Trigonal Pr2Cr15Pb2C3 from first principles

The starting structure is that of Sm2Fe15Ga2C3 (R-3m), with Sm replaced by Pr, Fe replaced by Cr, and Ga replaced by Pb.

VASP relaxed the atoms and the lattice in PBE, with PBE PAW potentials (C, Cr_pv, Pr_3, Pb_d), a 520 eV cutoff, Gaussian smearing of 0.1 eV and 4×4×4 k-points along the computed cell's own vectors. The spins are collinear and spin–orbit coupling is left out, so no moment has an orbital part. An atom's moment is the part within a sphere round it, so the atoms' moments needn't add up to the cell's.

Computing times, on virtual CPUs of a shared server
Method | k-points | Work | Runs | Total CPU time
PBE (VASP) | 4×4×4 | 1 cell of 22 atoms, relaxed | 2 | 1.7 h
A total includes any relaxation, mostly from another method's geometry, and further runs for band edges, spin states, other properties or references, whose cells and meshes can differ.

The 4f electrons of Pr are frozen in the core, as in Pr³⁺, so no computed moment includes theirs. By Hund's rules the free ion has 3.2 μB, from spin and orbit together, and a crystal's field can lower that. The PBE formation energy is against the pure elements, each relaxed by the same method, and has no fitted corrections. In a test on known compounds, such values lay typically 0.05 eV per atom from measured enthalpies, and over 0.18 in one case of ten.

The crystal is trigonal (R-3m). Its 22-atom cell in JSON:
{"lattice_angstrom": [[4.5159, 2.6073, 4.2787], [-4.5159, 2.6073, 4.2787], [0.0, -5.2146, 4.2787]], "species": ["C", "C", "C", "Cr", "Cr", "Cr", "Cr", "Cr", "Cr", "Cr", "Cr", "Cr", "Cr", "Cr", "Cr", "Cr", "Cr", "Cr", "Pr", "Pr", "Pb", "Pb"], "fractional": [[0.5, 0.0, 0.5], [0.5, 0.5, 0.0], [0.0, 0.5, 0.5], [0.0, 0.5, 0.0], [0.0, 0.0, 0.5], [0.5, 0.0, 0.0], [0.2867, 0.0, 0.7133], [0.7133, 0.2867, 0.0], [0.0, 0.7133, 0.2867], [0.2867, 0.7133, 0.0], [0.0, 0.2867, 0.7133], [0.7133, 0.0, 0.2867], [0.3493, 0.8478, 0.3493], [0.3493, 0.3493, 0.8478], [0.8478, 0.3493, 0.3493], [0.6507, 0.1522, 0.6507], [0.6507, 0.6507, 0.1522], [0.1522, 0.6507, 0.6507], [0.6436, 0.6436, 0.6436], [0.3564, 0.3564, 0.3564], [0.8854, 0.8854, 0.8854], [0.1146, 0.1146, 0.1146]]}

Spin moments in μB, without the 4f electrons of Pr, in the same order of atoms:
PBE: 0.00 0.00 0.00 −0.02 −0.02 −0.02 0.00 0.00 0.00 0.00 0.00 0.00 0.02 0.02 0.02 0.02 0.02 0.02 0.00 0.00 0.00 0.00

Net spin moment of the 22-atom cell, without the 4f electrons of Pr: PBE gives 0.06 μB
Formation energy: PBE gives 0.210 eV/atom
Volume: PBE gives 13.74 Å³ per atom

In PBE the state given has no atom with a moment of 0.1 μB or more, and no gap or one of under 0.1 eV. Its spins started with sizes of 3 μB on Cr. The crystal was relaxed from a start with parallel spins. No antiparallel start was tried, and one might keep its moments. The relaxation kept the symmetry of the atoms and their starting spins. Any distortions of under 0.02 Å were then averaged out.

As the formation energy is positive, the crystal is unstable against its elements in this method.